Relaxed structures: Sn3Pb3STe5

Biaxial strain was applied to Sn3Pb3STe5 in the (001) plane. Positive strain is tensile. Indices refer to the conventional cell of the ordered crystal (Cm). The atoms and the rest of the lattice relaxed, so that the only stress is the imposed one.

Sn3Pb3STe5 (Cm), relaxed in HSE06 (VASP):
{"group": "Cm", "cell": {"a": 23.674, "b": 4.491, "c": 7.777, "beta": 108.63}, "sites": [["Pb", "2a", 0.0131, 0.5, 0.4798], ["Pb", "2a", 0.1696, 0, 0.822], ["Pb", "2a", 0.3407, 0, 0.6546], ["S", "2a", 0.076, 0, 0.3771], ["Sn", "2a", 0.0119, 0, 0.0317], ["Sn", "2a", 0.1684, 0.5, 0.3277], ["Sn", "2a", 0.3407, 0.5, 0.1664], ["Te", "2a", 0.0794, 0.5, 0.908], ["Te", "2a", 0.2415, 0, 0.2312], ["Te", "2a", 0.2479, 0.5, 0.7273], ["Te", "2a", 0.4128, 0, 0.0707], ["Te", "2a", 0.4189, 0.5, 0.5567]]}

Sn3Pb3STe5 (Cm), -0.8% biaxial strain in the (001) plane, relaxed in HSE06 (VASP):
{"group": "Cm", "cell": {"a": 23.494, "b": 4.455, "c": 7.827, "beta": 108.92}, "sites": [["Pb", "2a", 0.0128, 0.5, 0.4803], ["Pb", "2a", 0.1693, 0, 0.8249], ["Pb", "2a", 0.3403, 0, 0.6554], ["S", "2a", 0.0775, 0, 0.375], ["Sn", "2a", 0.0113, 0, 0.0325], ["Sn", "2a", 0.1673, 0.5, 0.328], ["Sn", "2a", 0.3399, 0.5, 0.1672], ["Te", "2a", 0.0794, 0.5, 0.9069], ["Te", "2a", 0.2423, 0, 0.2315], ["Te", "2a", 0.2481, 0.5, 0.7258], ["Te", "2a", 0.4133, 0, 0.0703], ["Te", "2a", 0.4196, 0.5, 0.5549]]}

Sn3Pb3STe5 (Cm), -0.8% biaxial strain in the (001) plane, relaxed in PBEsol (VASP):
{"group": "Cm", "cell": {"a": 22.839, "b": 4.408, "c": 7.74, "beta": 109.73}, "sites": [["Pb", "2a", 0.1618, 0.5, 0.9697], ["Pb", "2a", 0.3363, 0.5, 0.4751], ["Pb", "2a", 0.4868, 0, 0.4522], ["S", "2a", 0.4151, 0.5, 0.2153], ["Sn", "2a", 0.1653, 0, 0.4966], ["Sn", "2a", 0.337, 0, 0.0029], ["Sn", "2a", 0.4944, 0.5, 0.0061], ["Te", "2a", 0.0743, 0, 0.7205], ["Te", "2a", 0.0852, 0.5, 0.244], ["Te", "2a", 0.248, 0, 0.2356], ["Te", "2a", 0.2563, 0.5, 0.7417], ["Te", "2a", 0.4185, 0, 0.7514]]}

Sn3Pb3STe5 (Cm), -0.8% biaxial strain in the (001) plane, relaxed in r2SCAN (VASP):
{"group": "Cm", "cell": {"a": 23.565, "b": 4.471, "c": 7.85, "beta": 108.93}, "sites": [["Pb", "2a", 0.013, 0.5, 0.4813], ["Pb", "2a", 0.1686, 0, 0.8231], ["Pb", "2a", 0.3401, 0, 0.6552], ["S", "2a", 0.0775, 0, 0.3763], ["Sn", "2a", 0.0116, 0, 0.0345], ["Sn", "2a", 0.1678, 0.5, 0.3283], ["Sn", "2a", 0.3402, 0.5, 0.1674], ["Te", "2a", 0.0792, 0.5, 0.9071], ["Te", "2a", 0.2422, 0, 0.2305], ["Te", "2a", 0.2478, 0.5, 0.7249], ["Te", "2a", 0.4134, 0, 0.0698], ["Te", "2a", 0.4195, 0.5, 0.5545]]}

Sn3Pb3STe5 (Cm), -1.6% biaxial strain in the (001) plane, relaxed in HSE06 (VASP):
{"group": "Cm", "cell": {"a": 23.302, "b": 4.419, "c": 7.888, "beta": 109.32}, "sites": [["Pb", "2a", 0.0125, 0.5, 0.4813], ["Pb", "2a", 0.1689, 0, 0.8288], ["Pb", "2a", 0.3397, 0, 0.6569], ["S", "2a", 0.0793, 0, 0.3728], ["Sn", "2a", 0.0105, 0, 0.033], ["Sn", "2a", 0.1658, 0.5, 0.3285], ["Sn", "2a", 0.3388, 0.5, 0.1678], ["Te", "2a", 0.0796, 0.5, 0.9056], ["Te", "2a", 0.2433, 0, 0.2321], ["Te", "2a", 0.2483, 0.5, 0.7237], ["Te", "2a", 0.414, 0, 0.0701], ["Te", "2a", 0.4203, 0.5, 0.5524]]}

Sn3Pb3STe5 (Cm), -1.6% biaxial strain in the (001) plane, relaxed in PBEsol (VASP):
{"group": "Cm", "cell": {"a": 22.618, "b": 4.372, "c": 7.794, "beta": 109.93}, "sites": [["Pb", "2a", 0.0132, 0.5, 0.5482], ["Pb", "2a", 0.1629, 0, 0.525], ["Pb", "2a", 0.3377, 0, 0.0306], ["S", "2a", 0.0856, 0, 0.7865], ["Sn", "2a", 0.005, 0, 0.9942], ["Sn", "2a", 0.1627, 0.5, 0.9963], ["Sn", "2a", 0.3343, 0.5, 0.5024], ["Te", "2a", 0.0818, 0.5, 0.2477], ["Te", "2a", 0.244, 0, 0.259], ["Te", "2a", 0.2523, 0.5, 0.7634], ["Te", "2a", 0.4151, 0, 0.7559], ["Te", "2a", 0.4263, 0.5, 0.28]]}

Sn3Pb3STe5 (Cm), -1.6% biaxial strain in the (001) plane, relaxed in r2SCAN (VASP):
{"group": "Cm", "cell": {"a": 23.373, "b": 4.435, "c": 7.908, "beta": 109.34}, "sites": [["Pb", "2a", 0.0129, 0.5, 0.4821], ["Pb", "2a", 0.1683, 0, 0.8266], ["Pb", "2a", 0.3396, 0, 0.6567], ["S", "2a", 0.0795, 0, 0.3744], ["Sn", "2a", 0.0107, 0, 0.0345], ["Sn", "2a", 0.1663, 0.5, 0.3284], ["Sn", "2a", 0.3389, 0.5, 0.1677], ["Te", "2a", 0.0793, 0.5, 0.906], ["Te", "2a", 0.2433, 0, 0.2313], ["Te", "2a", 0.2479, 0.5, 0.723], ["Te", "2a", 0.4141, 0, 0.07], ["Te", "2a", 0.4202, 0.5, 0.5523]]}

Sn3Pb3STe5 (Cm), -2.4% biaxial strain in the (001) plane, relaxed in HSE06 (VASP):
{"group": "Cm", "cell": {"a": 23.114, "b": 4.383, "c": 8.014, "beta": 110.1}, "sites": [["Pb", "2a", 0.011, 0.5, 0.4853], ["Pb", "2a", 0.1685, 0, 0.8377], ["Pb", "2a", 0.3382, 0, 0.6619], ["S", "2a", 0.0827, 0, 0.3669], ["Sn", "2a", 0.0092, 0, 0.0344], ["Sn", "2a", 0.1629, 0.5, 0.3288], ["Sn", "2a", 0.3367, 0.5, 0.1693], ["Te", "2a", 0.0802, 0.5, 0.9021], ["Te", "2a", 0.2461, 0, 0.2327], ["Te", "2a", 0.2484, 0.5, 0.7179], ["Te", "2a", 0.4158, 0, 0.0692], ["Te", "2a", 0.4213, 0.5, 0.5468]]}

Sn3Pb3STe5 (Cm), -2.4% biaxial strain in the (001) plane, relaxed in PBEsol (VASP):
{"group": "Cm", "cell": {"a": 22.405, "b": 4.337, "c": 7.848, "beta": 110.16}, "sites": [["Pb", "2a", 0.0132, 0.5, 0.5486], ["Pb", "2a", 0.1621, 0, 0.5252], ["Pb", "2a", 0.3372, 0, 0.0311], ["S", "2a", 0.086, 0, 0.7881], ["Sn", "2a", 0.0048, 0, 0.9941], ["Sn", "2a", 0.1627, 0.5, 0.9955], ["Sn", "2a", 0.3343, 0.5, 0.501], ["Te", "2a", 0.0821, 0.5, 0.2468], ["Te", "2a", 0.2441, 0, 0.2596], ["Te", "2a", 0.2526, 0.5, 0.7626], ["Te", "2a", 0.4153, 0, 0.7558], ["Te", "2a", 0.4267, 0.5, 0.2806]]}

Sn3Pb3STe5 (Cm), -2.4% biaxial strain in the (001) plane, relaxed in r2SCAN (VASP):
{"group": "Cm", "cell": {"a": 23.183, "b": 4.399, "c": 8.031, "beta": 110.01}, "sites": [["Pb", "2a", 0.0117, 0.5, 0.4859], ["Pb", "2a", 0.168, 0, 0.8355], ["Pb", "2a", 0.3384, 0, 0.6614], ["S", "2a", 0.0826, 0, 0.3686], ["Sn", "2a", 0.0096, 0, 0.0364], ["Sn", "2a", 0.1636, 0.5, 0.3292], ["Sn", "2a", 0.3371, 0.5, 0.1697], ["Te", "2a", 0.0798, 0.5, 0.9022], ["Te", "2a", 0.2456, 0, 0.2317], ["Te", "2a", 0.2479, 0.5, 0.7169], ["Te", "2a", 0.4156, 0, 0.0689], ["Te", "2a", 0.4211, 0.5, 0.5467]]}

Sn3Pb3STe5 (Cm), -2.4% biaxial strain in the (001) plane, other dimensions held, relaxed in HSE06 (VASP):
{"group": "Cm", "cell": {"a": 23.117, "b": 4.383, "c": 7.758, "beta": 108.19}, "sites": [["Pb", "2a", 0.012, 0.5, 0.4712], ["Pb", "2a", 0.1607, 0, 0.7869], ["Pb", "2a", 0.3359, 0, 0.639], ["S", "2a", 0.0912, 0, 0.4149], ["Sn", "2a", 0.161, 0.5, 0.3221], ["Sn", "2a", 0.3299, 0.5, 0.1479], ["Sn", "2a", 0.4981, 0.5, 0.9828], ["Te", "2a", 0.0848, 0.5, 0.925], ["Te", "2a", 0.2464, 0, 0.242], ["Te", "2a", 0.2554, 0.5, 0.7536], ["Te", "2a", 0.4167, 0, 0.0813], ["Te", "2a", 0.4289, 0.5, 0.5862]]}

Sn3Pb3STe5 (Cm), -2.4% biaxial strain in the (001) plane, other dimensions held, relaxed in PBEsol (VASP):
{"group": "Cm", "cell": {"a": 22.49, "b": 4.337, "c": 7.674, "beta": 109.09}, "sites": [["Pb", "2a", 0.0128, 0.5, 0.4764], ["Pb", "2a", 0.1608, 0, 0.7898], ["Pb", "2a", 0.3364, 0, 0.6406], ["S", "2a", 0.0872, 0, 0.3902], ["Sn", "2a", 0.0028, 0, 0.0063], ["Sn", "2a", 0.1622, 0.5, 0.3303], ["Sn", "2a", 0.3331, 0.5, 0.1645], ["Te", "2a", 0.0837, 0.5, 0.9206], ["Te", "2a", 0.2441, 0, 0.2299], ["Te", "2a", 0.2541, 0.5, 0.7486], ["Te", "2a", 0.4157, 0, 0.076], ["Te", "2a", 0.4281, 0.5, 0.5798]]}

Sn3Pb3STe5 (Cm), -2.4% biaxial strain in the (001) plane, other dimensions held, relaxed in r2SCAN (VASP):
{"group": "Cm", "cell": {"a": 23.187, "b": 4.399, "c": 7.779, "beta": 108.12}, "sites": [["Pb", "2a", 0.0121, 0.5, 0.4707], ["Pb", "2a", 0.1604, 0, 0.7858], ["Pb", "2a", 0.3358, 0, 0.6386], ["S", "2a", 0.0913, 0, 0.4148], ["Sn", "2a", 0.1609, 0.5, 0.3214], ["Sn", "2a", 0.3296, 0.5, 0.1473], ["Sn", "2a", 0.4979, 0.5, 0.9825], ["Te", "2a", 0.085, 0.5, 0.926], ["Te", "2a", 0.2465, 0, 0.2426], ["Te", "2a", 0.2555, 0.5, 0.7543], ["Te", "2a", 0.4169, 0, 0.082], ["Te", "2a", 0.4292, 0.5, 0.587]]}
